Relaxed structures: Al3PN2

In Al3PN2, every N atom was replaced by As or Sb. Each began in the structure of Al3PN2, and the atoms and the lattice relaxed within its symmetry.

Al3Sb2P (Cmc21), relaxed in PBEsol (VASP):
{"group": "Cmc2_1", "cell": {"a": 12.535, "b": 7.235, "c": 6.866}, "sites": [["Al", "4a", 0, 0.143, 0.0287], ["Al", "8b", 0.153, 0.3162, 0.4894], ["P", "4a", 0, 0.1537, 0.3783], ["Sb", "8b", 0.1625, 0.3319, 0.877]]}
